Magnetic moments of Sr2Ni6Au3 (R-3c)

The starting structure is that of Sr2Au6Zn3 (R-3c), with Au replaced by Ni, and Zn replaced by Au.

VASP relaxed the atoms and the lattice in PBE, with PBE PAW potentials (Ni_pv, Sr_sv, Au), a 520 eV cutoff, Gaussian smearing of 0.1 eV and 4×4×4 k-points along the computed cell's own vectors. The spins are collinear and spin–orbit coupling is left out, so no moment has an orbital part. An atom's moment is the part within a sphere round it, so the atoms' moments needn't add up to the cell's. In a test, a search of spin orders like the one below ended with antiparallel spins for three in four known antiferromagnets, and with parallel ones for seven in eight ferromagnets.

Computing times, on virtual CPUs of a shared server
Method | k-points | Work | Runs | Total CPU time
PBE (VASP) | 4×4×4 | 1 cell of 22 atoms, relaxed | 4 | 9 h
A total includes any relaxation, mostly from another method's geometry, and further runs for band edges, spin states, other properties or references, whose cells and meshes can differ.

The PBE formation energy is against the pure elements, each relaxed by the same method, and has no fitted corrections. In a test on known compounds, such values lay typically 0.05 eV per atom from measured enthalpies, and over 0.18 in one case of ten. It doesn't show whether the crystal is stable against other compounds.

The crystal is trigonal, R-3c (No. 167, hexagonal axes), with a = 8.112 Å, c = 20.429 Å. These and the sites are of the conventional cell, and the computed one has 22 atoms.

Element | Site | Position | Spin moment in PBE (μB)
Ni | 36f | 0.3124, 0.0200, 0.0230 | 0.45
Sr | 12c | 0, 0, 0.1032 | −0.02
Au | 18e | 0, 0.2072, 1/4 | 0.03

Net spin moment of the 22-atom cell: PBE gives 5.22 μB
Formation energy: PBE gives 0.018 eV/atom
Volume: PBE gives 17.64 Å³ per atom

In PBE the state given has parallel spins, and no gap or one of under 0.1 eV. Its spins started with sizes of 1.5 μB on Ni. The crystal was first relaxed from a start with parallel spins, and two other patterns of signs were then tried at that geometry. The first state is the one given. The nearest other had no atom with a moment of 0.1 μB or more, with a net moment of 0.00 μB for this cell, and lay 4 meV per atom of Ni above it. So small a difference leaves the true order open. The relaxation kept the symmetry of the atoms and their starting spins. Any distortions of under 0.02 Å were then averaged out.